Relaxed structures: BiFeO3

In BiFeO3, one Bi atom in 6 was replaced by Sn or Pb. All runs used one cell of 30 atoms, in which the atoms and the lattice relaxed.

Sn substituting for Bi in BiFeO3 (R3c), 1 in 6, spin-polarized, relaxed in PBE (Quantum ESPRESSO):
30
Lattice="-5.5735 0 0 2.7868 -4.8268 0 0 0 14.1112" pbc="T T T"
Bi 0 0 0.002
O -3.912 -2.73 0.674
O -1.253 -2.023 0.674
O -3.195 -0.074 0.674
Fe 0 -3.218 1.575
Bi -2.787 -1.609 2.352
O 1.12 -4.347 3.029
O -1.538 -3.623 3.029
O 0.418 -1.684 3.029
Fe 0 0 3.898
Bi 0 -3.218 4.727
O -3.24 -3.316 5.425
O -1.082 -1.148 5.425
O -4.038 -0.363 5.425
Fe -2.787 -1.609 6.282
Sn 0 0 6.913
O -1.836 -3.075 7.732
O -4.532 -1.699 7.732
O -1.992 -0.052 7.732
Fe 0 -3.218 8.657
Bi -2.787 -1.609 9.402
O -1.058 -4.404 10.108
O 1.557 -3.541 10.108
O -0.498 -1.708 10.108
Fe 0 0 10.963
Bi 0 -3.218 11.798
O -2.373 -3.295 12.433
O -4.454 -1.124 12.433
O -1.533 -0.408 12.433
Fe -2.787 -1.609 13.327
